Cu3AgBr4 (P-43m)

This crystal was modelled from AgBr (F-43m) by replacing 75% of the Ag by Cu in an ordered pattern.

How was it computed?
PBE: plane-wave DFT (VASP), gave the structure
PET-MAD-S 1.6+D3(BJ): machine-learned potential, relaxed for itself

Computing times, on virtual CPUs of a shared server
Method | k-points | One run
PBE (VASP) | 4×4×4 | 89 s on 1 CPU
PET-MAD-S 1.6+D3(BJ) | n/a | under 1 s on 1 CPU
One run is the wall time to compute the 8-atom cell from scratch, at fixed geometry with those k-points, plus any analysis of its bands, orbitals and charges, which differs between methods.

The formation energy's elemental references include the Br2 molecule.

Where are the atoms?
The crystal is cubic, P-43m (No. 215), with a = 5.869 Å. Its sites are Br 4e (0.234, 0.234, 0.234); Cu 3d (0, 0, 1/2); Ag 1b (1/2, 1/2, 1/2). Cu has 4 Br at 2.49 Å; Ag has 4 Br at 2.70 Å.

What does the calculation predict?
Property | PBE | PET-MAD-S 1.6+D3(BJ)
Band gap (eV) | 0.41 | n/a
Formation energy (eV/atom) | −0.340 | −0.438
Volume per atom (Å³) | 25.26 | 23.78
Bulk modulus (GPa) | 39 | 49
Harmonic-mean electron mass (m_e) | 0.133 | n/a
Harmonic-mean hole mass (m_e) | 0.46 | n/a
Shear modulus (GPa) | 9 | 5

In PBE the gap is direct in this ordered cell; the valence edge is mainly Cu d and Br p; the conduction edge is mainly Cu s, Br s and Ag s. The tight-binding model GFN1-xTB disagrees on the harmonic-mean hole mass, giving 2.31 m_e. Local-orbital vdW-DF-cx in the program SIESTA disagrees on the band gap, giving 0.78 eV.

What is known of its stability?
At 0 K, PBE finds no imaginary vibration at the zone centre, though local-orbital vdW-DF-cx in the program SIESTA finds it unstable, with imaginary vibration at the zone centre (down to 41i cm⁻¹). Its PBE energy of mixing from AgBr and CuBr in the F-43m structure is +9 meV/atom.